Monoclinic CuAu7Ag2 from first principles

CuAu7Ag2 was modelled from Au4Ag (Immm) by replacing 12.5% of the Au by Cu in an ordered pattern.

Structure relaxed by r2SCAN in a DFT program. Relaxed separately: PBEsol and the machine-learned potential PET-OMat-S.

Computing times, on virtual CPUs of a shared AMD EPYC server
Method | k-points | One run
r2SCAN | 7×6×7 | 4.2 min on 1 CPU
PBEsol | 7×6×7 | 2.4 min on 1 CPU
PET-OMat-S | n/a | under 1 s on 1 CPU
One run is the wall time to compute the 10-atom cell from scratch, at fixed geometry with those k-points, plus any analysis of its bands, orbitals and charges, which differs between methods.

The density of states is a broadened average over interpolated bands, and can be 20% or more from the value at the Fermi level itself.

{"space_group": "C2 (No. 5)", "abc_angstrom": [5.008, 14.434, 5.007], "angles": [90, 110.58, 90], "sites": [["Ag", "2a", 0, 0.9991, 0], ["Ag", "2b", 0, 0.5034, 0.5], ["Cu", "2b", 0, 0.7025, 0.5], ["Au", "2a", 0, 0.1991, 0], ["Au", "2a", 0, 0.7966, 0], ["Au", "2b", 0, 0.2973, 0.5], ["Au", "2b", 0, 0.8975, 0.5], ["Au", "2a", 0, 0.4014, 0], ["Au", "2a", 0, 0.6017, 0], ["Au", "2b", 0, 0.1015, 0.5]]}

Property | r2SCAN | PBEsol | PET-OMat-S
Formation energy (eV/atom) | −0.036 | −0.028 | −0.038
Volume per atom (Å³) | 16.94 | 16.43 | 17.34
Bulk modulus (GPa) | n/a | 162 | 122
Density of states within 0.4 eV of E_F (states/eV per atom) | 0.25 | 0.27 | n/a
Shear modulus (GPa) | n/a | 30 | 17
Debye temperature from elasticity (K) | n/a | 176 | 136

It has no band gap in r2SCAN.

At 0 K, r2SCAN finds no imaginary vibration at the zone centre. Its r2SCAN energy of mixing from Au4Ag and Cu4Ag in the Immm structure is −7 meV/atom.